Relaxed structures: V3PdCu

Biaxial strain was applied to V3PdCu in the (001) plane. Positive strain is tensile. The atoms and the rest of the lattice relaxed, so that the only stress is the imposed one.

V3PdCu (I4mm), relaxed in PBEsol (VASP):
{"group": "I4mm", "cell": {"a": 2.999, "c": 14.398}, "sites": [["Cu", "2a", 0, 0, 0.5993], ["Pd", "2a", 0, 0, 0.2037], ["V", "2a", 0, 0, 0.0025], ["V", "2a", 0, 0, 0.4078], ["V", "2a", 0, 0, 0.809]]}

V3PdCu (I4mm), -3% biaxial strain in the (001) plane, relaxed in r2SCAN (VASP):
{"group": "I4mm", "cell": {"a": 2.931, "c": 15.082}, "sites": [["Cu", "2a", 0, 0, 0.5979], ["Pd", "2a", 0, 0, 0.2049], ["V", "2a", 0, 0, 0.0011], ["V", "2a", 0, 0, 0.4073], ["V", "2a", 0, 0, 0.8111]]}

V3PdCu (I4mm), -3% biaxial strain in the (001) plane, relaxed in PBEsol (VASP):
{"group": "I4mm", "cell": {"a": 2.909, "c": 15.017}, "sites": [["Cu", "2a", 0, 0, 0.5979], ["Pd", "2a", 0, 0, 0.205], ["V", "2a", 0, 0, 0.0005], ["V", "2a", 0, 0, 0.4073], ["V", "2a", 0, 0, 0.8118]]}

V3PdCu (I4mm), -1.5% biaxial strain in the (001) plane, relaxed in r2SCAN (VASP):
{"group": "I4mm", "cell": {"a": 2.977, "c": 14.755}, "sites": [["Cu", "2a", 0, 0, 0.5986], ["Pd", "2a", 0, 0, 0.2042], ["V", "2a", 0, 0, 0.0021], ["V", "2a", 0, 0, 0.4076], ["V", "2a", 0, 0, 0.8097]]}

V3PdCu (I4mm), -1.5% biaxial strain in the (001) plane, relaxed in PBEsol (VASP):
{"group": "I4mm", "cell": {"a": 2.954, "c": 14.68}, "sites": [["Cu", "2a", 0, 0, 0.5985], ["Pd", "2a", 0, 0, 0.2043], ["V", "2a", 0, 0, 0.0016], ["V", "2a", 0, 0, 0.4075], ["V", "2a", 0, 0, 0.8103]]}

V3PdCu (I4mm), +1.5% biaxial strain in the (001) plane, relaxed in r2SCAN (VASP):
{"group": "I4mm", "cell": {"a": 3.067, "c": 14.236}, "sites": [["Cu", "2a", 0, 0, 0.6003], ["Pd", "2a", 0, 0, 0.203], ["V", "2a", 0, 0, 0.0034], ["V", "2a", 0, 0, 0.4081], ["V", "2a", 0, 0, 0.8074]]}

V3PdCu (I4mm), +1.5% biaxial strain in the (001) plane, relaxed in PBEsol (VASP):
{"group": "I4mm", "cell": {"a": 3.044, "c": 14.153}, "sites": [["Cu", "2a", 0, 0, 0.6002], ["Pd", "2a", 0, 0, 0.2031], ["V", "2a", 0, 0, 0.0032], ["V", "2a", 0, 0, 0.408], ["V", "2a", 0, 0, 0.8078]]}

V3PdCu (I4mm), +3% biaxial strain in the (001) plane, relaxed in r2SCAN (VASP) (doubtful: two programs disagree under PBEsol):
{"group": "I4mm", "cell": {"a": 3.113, "c": 14.021}, "sites": [["Cu", "2a", 0, 0, 0.6011], ["Pd", "2a", 0, 0, 0.2026], ["V", "2a", 0, 0, 0.0039], ["V", "2a", 0, 0, 0.4083], ["V", "2a", 0, 0, 0.8064]]}

V3PdCu (I4mm), +3% biaxial strain in the (001) plane, relaxed in PBEsol (VASP) (doubtful: two programs disagree under PBEsol):
{"group": "I4mm", "cell": {"a": 3.089, "c": 13.935}, "sites": [["Cu", "2a", 0, 0, 0.601], ["Pd", "2a", 0, 0, 0.2026], ["V", "2a", 0, 0, 0.0037], ["V", "2a", 0, 0, 0.4082], ["V", "2a", 0, 0, 0.8068]]}

V3PdCu (I4mm), +3% biaxial strain in the (001) plane, other dimensions held, relaxed in r2SCAN (VASP):
{"group": "I4mm", "cell": {"a": 3.113, "c": 14.479}, "sites": [["Cu", "2a", 0, 0, 0.6001], ["Pd", "2a", 0, 0, 0.2039], ["V", "2a", 0, 0, 0.0028], ["V", "2a", 0, 0, 0.4081], ["V", "2a", 0, 0, 0.8075]]}

V3PdCu (I4mm), +3% biaxial strain in the (001) plane, other dimensions held, relaxed in PBEsol (VASP):
{"group": "I4mm", "cell": {"a": 3.089, "c": 14.398}, "sites": [["Cu", "2a", 0, 0, 0.6001], ["Pd", "2a", 0, 0, 0.2039], ["V", "2a", 0, 0, 0.0025], ["V", "2a", 0, 0, 0.408], ["V", "2a", 0, 0, 0.8078]]}
